Relaxed structures: UPdCu4

In UPdCu4, every Cu atom was replaced by Zn, Pt or Au. Each began in the structure of UPdCu4, and the atoms and the lattice relaxed within its symmetry.

UPdCu4 (F-43m), relaxed in PBEsol (VASP):
{"group": "F-43m", "cell": {"a": 6.932}, "sites": [["Cu", "16e", 0.1242, 0.1242, 0.6242], ["Pd", "4c", 0.25, 0.25, 0.25], ["U", "4a", 0, 0, 0]]}

UPdCu4 (F-43m), relaxed in vdW-DF-cx (VASP):
{"group": "F-43m", "cell": {"a": 6.951}, "sites": [["Cu", "16e", 0.1242, 0.1242, 0.6242], ["Pd", "4c", 0.25, 0.25, 0.25], ["U", "4a", 0, 0, 0]]}

UPdCu4 (F-43m), relaxed in mBEEF (VASP):
{"group": "F-43m", "cell": {"a": 6.928}, "sites": [["Cu", "16e", 0.124, 0.124, 0.624], ["Pd", "4c", 0.25, 0.25, 0.25], ["U", "4a", 0, 0, 0]]}

UPdZn4 (F-43m), spin-polarized, unstable to distortion according to a learned potential, relaxed in vdW-DF-cx (VASP):
{"group": "F-43m", "cell": {"a": 7.333}, "sites": [["Pd", "4c", 0.25, 0.25, 0.25], ["U", "4a", 0, 0, 0], ["Zn", "16e", 0.1242, 0.1242, 0.6242]]}

UPdZn4 (F-43m), spin-polarized, unstable to distortion according to a learned potential, relaxed in r2SCAN (VASP):
{"group": "F-43m", "cell": {"a": 7.39}, "sites": [["Pd", "4c", 0.25, 0.25, 0.25], ["U", "4a", 0, 0, 0], ["Zn", "16e", 0.1241, 0.1241, 0.6241]]}

UPdZn4 (F-43m), spin-polarized, unstable to distortion according to a learned potential, relaxed in mBEEF (VASP):
{"group": "F-43m", "cell": {"a": 7.365}, "sites": [["Pd", "4c", 0.25, 0.25, 0.25], ["U", "4a", 0, 0, 0], ["Zn", "16e", 0.1239, 0.1239, 0.6239]]}

UPdPt4 (F-43m), relaxed in PBEsol (VASP):
{"group": "F-43m", "cell": {"a": 7.383}, "sites": [["Pd", "4c", 0.25, 0.25, 0.25], ["Pt", "16e", 0.1246, 0.1246, 0.6246], ["U", "4a", 0, 0, 0]]}

UPdPt4 (F-43m), relaxed in vdW-DF-cx (VASP):
{"group": "F-43m", "cell": {"a": 7.406}, "sites": [["Pd", "4c", 0.25, 0.25, 0.25], ["Pt", "16e", 0.1246, 0.1246, 0.6246], ["U", "4a", 0, 0, 0]]}

UPdPt4 (F-43m), relaxed in r2SCAN (VASP):
{"group": "F-43m", "cell": {"a": 7.439}, "sites": [["Pd", "4c", 0.25, 0.25, 0.25], ["Pt", "16e", 0.1246, 0.1246, 0.6246], ["U", "4a", 0, 0, 0]]}

UPdPt4 (F-43m), relaxed in mBEEF (VASP):
{"group": "F-43m", "cell": {"a": 7.334}, "sites": [["Pd", "4c", 0.25, 0.25, 0.25], ["Pt", "16e", 0.1247, 0.1247, 0.6247], ["U", "4a", 0, 0, 0]]}

UPdAu4 (F-43m), relaxed in vdW-DF-cx (VASP):
{"group": "F-43m", "cell": {"a": 7.632}, "sites": [["Au", "16e", 0.1247, 0.1247, 0.6247], ["Pd", "4c", 0.25, 0.25, 0.25], ["U", "4a", 0, 0, 0]]}

UPdAu4 (F-43m), relaxed in r2SCAN (VASP):
{"group": "F-43m", "cell": {"a": 7.696}, "sites": [["Au", "16e", 0.1246, 0.1246, 0.6246], ["Pd", "4c", 0.25, 0.25, 0.25], ["U", "4a", 0, 0, 0]]}

UPdAu4 (F-43m), relaxed in mBEEF (VASP):
{"group": "F-43m", "cell": {"a": 7.599}, "sites": [["Au", "16e", 0.1247, 0.1247, 0.6247], ["Pd", "4c", 0.25, 0.25, 0.25], ["U", "4a", 0, 0, 0]]}
